Computed properties of VInB2O6 (R-3)

VInB2O6 was modelled from InBO3 (R-3c) by replacing 50% of the In by V in an ordered pattern.

The geometry is from PBE (VASP, 520 eV cutoff) under symmetry constraints. Single-point runs followed with SCAN (VASP). Values from the machine-learned potential SevenNet-0 follow a separate relaxation.

Computing times, on virtual CPUs of a shared server
Method | k-points | One run
PBE (VASP) | 8×8×8 | 5.1 min on 2 CPUs
SCAN (VASP) | 8×8×8 | 6.7 min on 8 CPUs
SevenNet-0 | n/a | under 1 s on 1 CPU
One run is the wall time to compute the 10-atom cell from scratch, at fixed geometry with those k-points, plus any analysis of its bands, orbitals and charges, which differs between methods.

Bulk VInB2O6 was computed with parallel spins. At its relaxed geometry under PBE, one antiparallel start ends within 15 meV per magnetic atom, so the true order is left open.

Trigonal, R-3 (No. 148, hexagonal axes), with a = 4.776 Å, c = 15.223 Å
B 6c (0, 0, 0.2456)
O 18f (0.0194, 0.2997, 0.2465)
V 3b (0, 0, 1/2)
In 3a (0, 0, 0)

V has 6 O at 2.04 Å; In has 6 O at 2.21 Å; B has 3 O at 1.39 Å.

Property | PBE | SevenNet-0 | SCAN
Band gap (eV) | 0.37 | n/a | 1.30
Formation energy (eV/atom) | −2.176 | n/a | n/a
Spin moment per atom (μB) | 0.20 | n/a | 0.20
Volume per atom (Å³) | 10.02 | 10.14 | n/a

In PBE the valence edge is mainly V d; the conduction edge is mainly V d.

At 0 K, PBE finds no imaginary vibration at the zone centre, though SevenNet-0 finds it unstable against strain. Its PBE energy of mixing from InBO3 and VBO3 in the R-3c structure is +11 meV/atom.